Relaxed structures: WMoS2Se2

Sheets with different numbers of (100) layers were taken from layered WMoS2Se2, stacked as in the bulk. Indices refer to the conventional cell of the ordered crystal (Cm). Each sheet stands free in vacuum, and its atoms and in-plane lattice relaxed.

WMoS2Se2 (Cm), relaxed in PBE+D3(BJ) (VASP):
{"group": "Cm", "cell": {"a": 12.57, "b": 3.219, "c": 11.139, "beta": 98.64}, "sites": [["Mo", "2a", 0.0019, 0.5, 0.7524], ["Mo", "2a", 0.4983, 0.5, 0.4965], ["S", "2a", 0.1212, 0.5, 0.4347], ["S", "2a", 0.1255, 0, 0.1908], ["S", "2a", 0.3744, 0.5, 0.1437], ["S", "2a", 0.3795, 0, 0.899], ["Se", "2a", 0.136, 0, 0.6867], ["Se", "2a", 0.141, 0.5, 0.943], ["Se", "2a", 0.3595, 0, 0.3903], ["Se", "2a", 0.3653, 0.5, 0.6456], ["W", "2a", 0.0025, 0, 0.0033], ["W", "2a", 0.4988, 0, 0.248]]}

A sheet of WMoS2Se2 (Cm), 1 layer, relaxed in PBE+D3(BJ) (VASP):
12
Lattice="11.1383 0 0 0 3.2193 0 0 0 16.4988" pbc="T T F"
Se 6.531 1.61 6.475
Se 3.669 0 6.568
S 9.321 0 6.68
S 0.896 1.61 6.769
Mo 5.603 0 8.201
W 8.374 1.61 8.216
W 11.105 0 8.296
Mo 2.763 1.61 8.288
S 6.524 1.61 9.732
S 9.229 0 9.804
Se 3.772 0 9.95
Se 0.9 1.61 10.023

A sheet of WMoS2Se2 (Cm), 2 layers, relaxed in PBE+D3(BJ) (VASP):
24
Lattice="11.1374 0 0 0 3.2187 0 0 0 22.7128" pbc="T T F"
Se 3.685 0 6.537
Se 6.544 1.609 6.472
S 9.319 0 6.676
S 0.896 1.609 6.74
Mo 5.608 0 8.19
Mo 2.768 1.609 8.25
W 8.382 1.609 8.218
W 11.115 0 8.276
S 6.523 1.609 9.724
S 9.252 0 9.798
Se 3.76 0 9.913
Se 0.919 1.609 9.995
Se 7.458 0 12.715
Se 4.619 1.609 12.814
S 10.247 1.609 12.903
S 1.842 0 12.993
W 9.309 0 14.443
Mo 6.544 1.609 14.447
Mo 3.702 0 14.523
W 0.902 1.609 14.513
S 7.469 0 15.973
S 10.169 1.609 16.026
Se 1.83 0 16.244
Se 4.706 1.609 16.189
